Relaxed structures: IrWO5

One point defect at a time was put into IrWO5: O vacancy (next to 2 W); O vacancy (next to 2 Ir and 1 W). The perfect cell has 28 atoms. Its lattice was held, and the atoms relaxed.

A neutral O vacancy (next to 2 W) in IrWO5 (Amm2), 28-atom cell, relaxed in r2SCAN:
27
Lattice="1.9106 -3.7597 -6.1866 -2.0108 3.7597 -6.1548 7.8429 0 -0.0637" pbc="T T T"
O 2.79 0.137 -11.49
O 6.811 0.107 -11.54
W 4.801 0.078 -11.153
W 0.886 -0.145 -11.114
O 4.837 0.15 -9.379
O 0.888 0.288 -9.388
O 8.655 -1.878 -7.779
O 4.945 -1.881 -7.749
Ir 0.914 0.03 -7.391
Ir 4.861 -0.015 -7.429
O 4.843 1.88 -7.234
O 6.81 0.115 -7.021
O 2.891 -0.168 -6.94
O 0.924 1.88 -6.923
O 4.817 -0.107 -5.352
O 0.995 -0.137 -5.305
O 6.82 -1.88 -5.248
W 6.833 -0.078 -4.998
W 2.905 0.145 -4.959
O 2.908 1.896 -4.868
O 6.817 1.864 -4.9
O 2.931 -0.288 -3.233
O 6.826 -0.15 -3.224
Ir 6.833 0.015 -1.274
Ir 2.938 -0.03 -1.236
O 4.892 -0.115 -0.835
O 0.968 0.168 -0.754

A neutral O vacancy (next to 2 W) in IrWO5 (Amm2), 28-atom cell, relaxed in PBEsol:
27
Lattice="1.9064 -3.7566 -6.1747 -2.0064 3.7566 -6.1429 7.8256 0 -0.0635" pbc="T T T"
O 2.808 0.097 -11.481
O 6.786 0.055 -11.524
W 0.893 -0.117 -11.111
W 4.801 0.051 -11.137
O 4.829 0.045 -9.35
O 0.895 0.181 -9.345
O 8.701 -1.878 -7.478
O 4.873 -1.879 -7.447
Ir 0.907 0.019 -7.393
Ir 4.845 -0.006 -7.423
O 4.832 1.878 -7.358
O 0.92 1.878 -7.119
O 2.88 -0.12 -6.952
O 6.792 0.081 -7.02
O 0.969 -0.097 -5.307
O 4.816 -0.055 -5.349
O 6.806 -1.878 -5.13
W 6.807 -0.051 -4.994
W 2.89 0.117 -4.968
O 2.889 1.885 -4.953
O -1.013 1.872 -4.922
O 2.916 -0.181 -3.202
O 6.809 -0.045 -3.207
Ir 6.824 0.006 -1.28
Ir 2.936 -0.019 -1.25
O 4.884 -0.081 -0.846
O 0.97 0.12 -0.778

A neutral O vacancy (next to 2 Ir and 1 W) in IrWO5 (Amm2), 28-atom cell, relaxed in r2SCAN:
27
Lattice="1.9106 -3.7597 -6.1866 -2.0108 3.7597 -6.1548 7.8429 0 -0.0637" pbc="T T T"
O 6.769 0 -11.575
O 2.848 0 -11.441
W 0.888 0.012 -11.092
W 4.814 -0.012 -11.124
O 5.015 0.057 -9.357
O 0.716 -0.057 -9.322
O 5.046 -1.87 -7.413
O 8.557 -1.874 -7.436
Ir 0.664 -0.005 -7.357
Ir 5.099 0.005 -7.393
O 0.716 1.87 -7.378
O 5.048 1.874 -7.408
O 2.885 0 -6.931
O 0.905 0 -5.315
O 4.891 0 -5.347
O 6.816 -1.868 -5.154
O 6.826 1.868 -5.154
O 2.908 -1.892 -4.96
W 2.9 0 -5.027
W 6.822 0 -4.987
O 2.894 1.892 -4.96
O 2.915 0 -3.186
O 6.837 0 -3.229
Ir 6.853 0 -1.264
Ir 2.931 0 -1.247
O 4.896 -0.167 -0.839
O 0.973 0.167 -0.807

A neutral O vacancy (next to 2 Ir and 1 W) in IrWO5 (Amm2), 28-atom cell, relaxed in PBEsol:
27
Lattice="1.9064 -3.7566 -6.1747 -2.0064 3.7566 -6.1429 7.8256 0 -0.0635" pbc="T T T"
O 6.754 0 -11.563
O 2.842 0 -11.424
W 0.884 0.01 -11.07
W 4.806 -0.01 -11.102
O 0.713 -0.056 -9.289
O 5.006 0.056 -9.324
O 5.032 -1.87 -7.39
O 8.543 -1.875 -7.423
Ir 5.078 0.005 -7.376
O 0.718 1.87 -7.355
O 5.033 1.875 -7.395
Ir 0.673 -0.005 -7.341
O 2.879 0 -6.926
O 0.911 -0.002 -5.308
O 4.873 0.002 -5.34
O 6.801 -1.87 -5.148
O -1.015 1.87 -5.085
W 2.894 0 -5.012
W 6.807 0 -5.002
O 2.903 -1.89 -4.942
O 2.887 1.89 -4.942
O 2.909 0 -3.167
O 6.822 0 -3.228
Ir 6.838 0 -1.275
Ir 2.925 0 -1.24
O 4.886 -0.172 -0.84
O 0.97 0.172 -0.809
